Tetragonal Zr6PdIn from first principles

The starting structure is a calculated one from the Alexandria database (agm005825045).

Structure relaxed by r2SCAN in our DFT code. Also run on that structure: the hybrid HSE06 (our DFT code). Relaxed separately: PBEsol (our DFT code) and the machine-learned potential PET-OMat-S.

Computing times, on virtual CPUs of a shared AMD EPYC server
Method | k-points | One run
r2SCAN (our DFT code) | 8×8×8 | 59 s on 1 CPU
r2SCAN (VASP) | 8×8×8 | not given
PBEsol (our DFT code) | 8×8×8 | 42 s on 1 CPU
r2SCAN (our DFT code, second run) | 8×8×8 | 43 s on 1 CPU
HSE06 (our DFT code) | 8×8×8 | 48 s on 12 CPUs
HSE12s (our DFT code) | 8×8×8 | 62 s on 12 CPUs
PET-OMat-S | n/a | under 1 s on 1 CPU
One run is the wall time to compute the 8-atom cell from scratch, at fixed geometry with those k-points, plus any analysis of its bands, orbitals and charges, which differs between methods.

HSE06 tends to make a metal's bands too wide and its moments too large, so a GGA is often nearer to measurement. The density of states is a broadened average over interpolated bands, and can be 20% or more from the value at the Fermi level itself.

Formation energy (eV/atom): r2SCAN gives −0.257, PBEsol gives −0.252, PET-OMat-S gives −0.221
Volume per atom (Å³): r2SCAN gives 21.81, PBEsol gives 21.00, PET-OMat-S gives 21.85
Bulk modulus (GPa): PBEsol gives 110, PET-OMat-S gives 95
Density of states at E_F (states/eV per atom): r2SCAN gives 0.79, HSE06 gives 0.69, PBEsol gives 0.82
Shear modulus (GPa): PBEsol gives 40, PET-OMat-S gives 32
Debye temperature from elasticity (K): PBEsol gives 277, PET-OMat-S gives 252
Highest phonon at Γ (cm⁻¹): PBEsol gives 209, PET-OMat-S gives 202

It has no band gap in r2SCAN, and the states at the Fermi level are mainly Zr d. It has none in HSE06 or HSE12s either.

At 0 K, PBEsol finds no imaginary vibration at the zone centre.

The crystal is tetragonal, I4/mmm (No. 139), with a = 4.479 Å, c = 17.400 Å. Its sites are Zr 4e (0, 0, 0.2496), 8g (0, 1/2, 0.1195); Pd 2a (0, 0, 0); In 2b (0, 0, 1/2).